Relaxed structures: BaCa2Al

In BaCa2Al, a fraction x of the Al atoms was replaced by Pb. Every composition used one cell of 16 atoms with 4 of these sites, and the atoms and the lattice relaxed.

BaCa2Al (P21/m), relaxed in r2SCAN:
{"group": "P2_1/m", "cell": {"a": 5.347, "b": 9.144, "c": 7.107, "beta": 112.07}, "sites": [["Al", "2e", 0.2162, 0.75, 0.433], ["Ba", "2e", 0.0585, 0.25, 0.117], ["Ca", "4f", 0.3404, 0.0537, 0.6809]]}

BaCa2Al (P21/m), relaxed in PBEsol:
{"group": "P2_1/m", "cell": {"a": 5.245, "b": 9.19, "c": 6.832, "beta": 112.57}, "sites": [["Al", "2e", 0.2221, 0.25, 0.4436], ["Ba", "2e", 0.0589, 0.75, 0.118], ["Ca", "4f", 0.3427, 0.5554, 0.6854]]}

Ba4Ca8Al3Pb (Cm), relaxed in PBEsol:
{"group": "Cm", "cell": {"a": 10.494, "b": 18.117, "c": 6.958, "beta": 112.11}, "sites": [["Al", "2a", 0.2344, 0.5, 0.4368], ["Al", "4b", 0.0164, 0.2496, 0.5646], ["Ba", "2a", 0.0951, 0, 0.8756], ["Ba", "2a", 0.0959, 0.5, 0.8861], ["Ba", "4b", 0.1543, 0.249, 0.1174], ["Ca", "4b", 0.2956, 0.3489, 0.6861], ["Ca", "4b", 0.2987, 0.1535, 0.6905], ["Ca", "4b", 0.4491, 0.4011, 0.312], ["Ca", "4b", 0.4569, 0.0987, 0.3132], ["Pb", "2a", 0.2328, 0, 0.4338]]}

Ba2Ca4AlPb (P-1), relaxed in PBEsol:
{"group": "P-1", "cell": {"a": 7.045, "b": 10.239, "c": 10.387, "alpha": 112.96, "beta": 100.64, "gamma": 107.86}, "sites": [["Al", "2i", 0.051, 0.4828, 0.2492], ["Ba", "2i", 0.0296, 0.1525, 0.7473], ["Ba", "2i", 0.4588, 0.3446, 0.2483], ["Ca", "2i", 0.0044, 0.6925, 0.5495], ["Ca", "2i", 0.1998, 0.8925, 0.9448], ["Ca", "2i", 0.2875, 0.5991, 0.0488], ["Ca", "2i", 0.4879, 0.7938, 0.4445], ["Pb", "2i", 0.4487, 0.018, 0.7498]]}

Ba4Ca8AlPb3 (Cm), relaxed in PBEsol:
{"group": "Cm", "cell": {"a": 10.468, "b": 17.915, "c": 7.103, "beta": 111.59}, "sites": [["Al", "2a", 0.2666, 0, 0.5679], ["Ba", "2a", 0.4028, 0.5, 0.12], ["Ba", "2a", 0.4052, 0, 0.1142], ["Ba", "4b", 0.3454, 0.2508, 0.8814], ["Ca", "4b", 0.0446, 0.4017, 0.694], ["Ca", "4b", 0.0528, 0.0983, 0.6948], ["Ca", "4b", 0.2005, 0.3479, 0.3034], ["Ca", "4b", 0.2026, 0.1483, 0.3094], ["Pb", "2a", 0.2674, 0.5, 0.5672], ["Pb", "4b", 0.483, 0.2501, 0.4324]]}
